Relaxed structures: Sc5CuSe6S2

Biaxial strain was applied to Sc5CuSe6S2 in the (0001) plane. Positive strain is tensile. Indices refer to the conventional cell of the ordered crystal (R3m). The atoms and the rest of the lattice relaxed, so that the only stress is the imposed one.

Sc5CuSe6S2 (R3m), -1% biaxial strain in the (0001) plane, relaxed in HSE06 (VASP):
{"group": "R3m", "cell": {"a": 7.67, "c": 19.22}, "sites": [["Cu", "3a", 0, 0, 0.0146], ["S", "3a", 0, 0, 0.1358], ["S", "3a", 0, 0, 0.6089], ["Sc", "3a", 0, 0, 0.3696], ["Sc", "3a", 0, 0, 0.7369], ["Sc", "9b", 0.0151, 0.5076, 0.8767], ["Se", "9b", 0.0148, 0.5074, 0.1266], ["Se", "9b", 0.1688, 0.3375, 0.9581]]}

Sc5CuSe6S2 (R3m), -1% biaxial strain in the (0001) plane, relaxed in PBEsol (Quantum ESPRESSO):
{"group": "R3m", "cell": {"a": 7.561, "c": 19.024}, "sites": [["Cu", "3a", 0, 0, 0.015], ["S", "3a", 0, 0, 0.1338], ["S", "3a", 0, 0, 0.6072], ["Sc", "3a", 0, 0, 0.3703], ["Sc", "3a", 0, 0, 0.7348], ["Sc", "9b", 0.0159, 0.508, 0.8768], ["Se", "9b", 0.0005, 0.5002, 0.6257], ["Se", "9b", 0.0126, 0.5063, 0.1271]]}

Sc5CuSe6S2 (R3m), -1% biaxial strain in the (0001) plane, relaxed in r2SCAN (VASP):
{"group": "R3m", "cell": {"a": 7.661, "c": 19.207}, "sites": [["Cu", "3a", 0, 0, 0.0145], ["S", "3a", 0, 0, 0.1343], ["S", "3a", 0, 0, 0.6088], ["Sc", "3a", 0, 0, 0.3699], ["Sc", "3a", 0, 0, 0.7367], ["Sc", "9b", 0.0151, 0.5075, 0.8767], ["Se", "9b", 0.0139, 0.507, 0.1267], ["Se", "9b", 0.1676, 0.3351, 0.9586]]}

Sc5CuSe6S2 (R3m), -0.5% biaxial strain in the (0001) plane, relaxed in HSE06 (VASP):
{"group": "R3m", "cell": {"a": 7.708, "c": 19.135}, "sites": [["Cu", "3a", 0, 0, 0.9862], ["S", "3a", 0, 0, 0.3909], ["S", "3a", 0, 0, 0.8643], ["Sc", "3a", 0, 0, 0.2624], ["Sc", "3a", 0, 0, 0.6303], ["Sc", "9b", 0.1744, 0.3487, 0.4566], ["Se", "9b", 0.0049, 0.5025, 0.3753], ["Se", "9b", 0.1742, 0.3485, 0.2067]]}

Sc5CuSe6S2 (R3m), -0.5% biaxial strain in the (0001) plane, relaxed in PBEsol (Quantum ESPRESSO):
{"group": "R3m", "cell": {"a": 7.599, "c": 18.933}, "sites": [["Cu", "3a", 0, 0, 0.0142], ["S", "3a", 0, 0, 0.1337], ["S", "3a", 0, 0, 0.6074], ["Sc", "3a", 0, 0, 0.3703], ["Sc", "3a", 0, 0, 0.7356], ["Sc", "9b", 0.0162, 0.5081, 0.8768], ["Se", "9b", 0.0131, 0.5065, 0.1271], ["Se", "9b", 0.1667, 0.3335, 0.959]]}

Sc5CuSe6S2 (R3m), -0.5% biaxial strain in the (0001) plane, relaxed in r2SCAN (VASP):
{"group": "R3m", "cell": {"a": 7.7, "c": 19.122}, "sites": [["Cu", "3a", 0, 0, 0.0137], ["S", "3a", 0, 0, 0.1342], ["S", "3a", 0, 0, 0.609], ["Sc", "3a", 0, 0, 0.37], ["Sc", "3a", 0, 0, 0.7374], ["Sc", "9b", 0.0153, 0.5076, 0.8766], ["Se", "9b", 0.0143, 0.5071, 0.1267], ["Se", "9b", 0.1679, 0.3358, 0.9586]]}

Sc5CuSe6S2 (R3m), +0.5% biaxial strain in the (0001) plane, relaxed in HSE06 (VASP):
{"group": "R3m", "cell": {"a": 7.786, "c": 18.97}, "sites": [["Cu", "3a", 0, 0, 0.9877], ["S", "3a", 0, 0, 0.3905], ["S", "3a", 0, 0, 0.8644], ["Sc", "3a", 0, 0, 0.261], ["Sc", "3a", 0, 0, 0.6302], ["Sc", "9b", 0.1746, 0.3492, 0.4567], ["Se", "9b", 0.0064, 0.5032, 0.3754], ["Se", "9b", 0.1745, 0.3491, 0.2067]]}

Sc5CuSe6S2 (R3m), +0.5% biaxial strain in the (0001) plane, relaxed in PBEsol (Quantum ESPRESSO):
{"group": "R3m", "cell": {"a": 7.675, "c": 18.752}, "sites": [["Cu", "3a", 0, 0, 0.0126], ["S", "3a", 0, 0, 0.1336], ["S", "3a", 0, 0, 0.6078], ["Sc", "3a", 0, 0, 0.3704], ["Sc", "3a", 0, 0, 0.7372], ["Sc", "9b", 0.0166, 0.5083, 0.8767], ["Se", "9b", 0.014, 0.507, 0.1271], ["Se", "9b", 0.1673, 0.3346, 0.959]]}

Sc5CuSe6S2 (R3m), +0.5% biaxial strain in the (0001) plane, relaxed in r2SCAN (VASP):
{"group": "R3m", "cell": {"a": 7.777, "c": 18.956}, "sites": [["Cu", "3a", 0, 0, 0.9877], ["S", "3a", 0, 0, 0.3905], ["S", "3a", 0, 0, 0.8659], ["Sc", "3a", 0, 0, 0.2611], ["Sc", "3a", 0, 0, 0.6299], ["Sc", "9b", 0.1745, 0.349, 0.4568], ["Se", "9b", 0.0037, 0.5018, 0.3749], ["Se", "9b", 0.1742, 0.3484, 0.2066]]}

Sc5CuSe6S2 (R3m), +1% biaxial strain in the (0001) plane, relaxed in HSE06 (VASP):
{"group": "R3m", "cell": {"a": 7.825, "c": 18.887}, "sites": [["Cu", "3a", 0, 0, 0.9884], ["S", "3a", 0, 0, 0.3902], ["S", "3a", 0, 0, 0.8645], ["Sc", "3a", 0, 0, 0.2603], ["Sc", "3a", 0, 0, 0.6301], ["Sc", "9b", 0.1747, 0.3495, 0.4568], ["Se", "9b", 0.0071, 0.5036, 0.3754], ["Se", "9b", 0.1747, 0.3494, 0.2066]]}

Sc5CuSe6S2 (R3m), +1% biaxial strain in the (0001) plane, relaxed in PBEsol (Quantum ESPRESSO):
{"group": "R3m", "cell": {"a": 7.714, "c": 18.662}, "sites": [["Cu", "3a", 0, 0, 0.0118], ["S", "3a", 0, 0, 0.1336], ["S", "3a", 0, 0, 0.608], ["Sc", "3a", 0, 0, 0.3704], ["Sc", "3a", 0, 0, 0.738], ["Sc", "9b", 0.0168, 0.5084, 0.8767], ["Se", "9b", 0.0144, 0.5072, 0.1271], ["Se", "9b", 0.1676, 0.3351, 0.9589]]}

Sc5CuSe6S2 (R3m), +1% biaxial strain in the (0001) plane, relaxed in r2SCAN (VASP):
{"group": "R3m", "cell": {"a": 7.816, "c": 18.873}, "sites": [["Cu", "3a", 0, 0, 0.9884], ["S", "3a", 0, 0, 0.3903], ["S", "3a", 0, 0, 0.8659], ["Sc", "3a", 0, 0, 0.2603], ["Sc", "3a", 0, 0, 0.6299], ["Sc", "9b", 0.1746, 0.3492, 0.4568], ["Se", "9b", 0.0043, 0.5022, 0.375], ["Se", "9b", 0.1744, 0.3487, 0.2066]]}

Sc5CuSe6S2 (R3m), +1% biaxial strain in the (0001) plane, other dimensions held, relaxed in HSE06 (VASP):
{"group": "R3m", "cell": {"a": 7.825, "c": 19.053}, "sites": [["Cu", "3a", 0, 0, 0.9876], ["S", "3a", 0, 0, 0.3902], ["S", "3a", 0, 0, 0.8641], ["Sc", "3a", 0, 0, 0.2607], ["Sc", "3a", 0, 0, 0.6303], ["Sc", "9b", 0.1746, 0.3493, 0.4568], ["Se", "9b", 0.0075, 0.5038, 0.3755], ["Se", "9b", 0.1747, 0.3494, 0.2067]]}

Sc5CuSe6S2 (R3m), +1% biaxial strain in the (0001) plane, other dimensions held, relaxed in PBEsol (Quantum ESPRESSO):
{"group": "R3m", "cell": {"a": 7.714, "c": 18.842}, "sites": [["Cu", "3a", 0, 0, 0.0126], ["S", "3a", 0, 0, 0.1339], ["S", "3a", 0, 0, 0.6081], ["Sc", "3a", 0, 0, 0.3702], ["Sc", "3a", 0, 0, 0.7376], ["Sc", "9b", 0.0165, 0.5083, 0.8767], ["Se", "9b", 0.0145, 0.5072, 0.127], ["Se", "9b", 0.1677, 0.3354, 0.9588]]}

Sc5CuSe6S2 (R3m), +1% biaxial strain in the (0001) plane, other dimensions held, relaxed in r2SCAN (VASP):
{"group": "R3m", "cell": {"a": 7.816, "c": 19.041}, "sites": [["Cu", "3a", 0, 0, 0.9876], ["S", "3a", 0, 0, 0.3903], ["S", "3a", 0, 0, 0.8656], ["Sc", "3a", 0, 0, 0.2608], ["Sc", "3a", 0, 0, 0.63], ["Sc", "9b", 0.1745, 0.349, 0.4568], ["Se", "9b", 0.0047, 0.5023, 0.3751], ["Se", "9b", 0.1743, 0.3487, 0.2067]]}
